Crystal record: MnCrB7C (Pm)

MnCrB7C was modelled from VCrB7C (Pm; itself made from CrB4 by substitution) by replacing V by Mn.

Method
The geometry is from PBEsol (Quantum ESPRESSO, 40 Ry cutoff) under symmetry constraints. Values from the machine-learned potential MACE-MPA-0 follow a separate relaxation.

Computing times, on virtual CPUs of a shared server
Method | k-points | One run
PBEsol (Quantum ESPRESSO) | 7×11×6 | 2 min on 8 CPUs
r2SCAN (VASP) | 7×11×6 | not given
MACE-MPA-0 | n/a | under 1 s on 1 CPU
One run is the wall time to compute the 10-atom cell from scratch, at fixed geometry with those k-points, plus any analysis of its bands, orbitals and charges, which differs between methods.

The density of states is a broadened average over interpolated bands, and can be 20% or more from the value at the Fermi level itself. The formation energy's elemental references include diamond-cubic C and antiferromagnetic fcc Mn. Bulk MnCrB7C was computed with parallel spins. At its relaxed geometry under PBEsol, one antiparallel start ends about 15 meV per magnetic atom higher, and no other order was tried.

Structure
The crystal is monoclinic (Pm). Its primitive cell in POSCAR format:
MnCrB7C
1.0
4.6379 0 0.0143
0 2.8586 0
-0.0371 0 5.3283
B C Mn Cr
7 1 1 1
Direct
0.6718 0.5 0.8544
0.3299 0.5 0.1371
0.1584 0 0.6332
0.8335 0 0.3763
0.7275 0.5 0.1802
0.2731 0.5 0.8196
0.2343 0 0.3214
0.7722 0 0.6787
0.4986 0.5 0.4997
0.0007 0 0.9995

Properties
Property | PBEsol | MACE-MPA-0
Formation energy (eV/atom) | −0.176 | −0.183
Spin moment per atom (μB) | 0.05 | n/a
Volume per atom (Å³) | 7.06 | 7.27
Bulk modulus (GPa) | n/a | 281
Density of states at E_F (states/eV per atom) | 0.29 | n/a

It has no band gap in PBEsol, and the states at the Fermi level are mainly Mn d, Cr d and B p.

Stability
At 0 K, MACE-MPA-0 finds no imaginary vibration in a supercell of 80 atoms.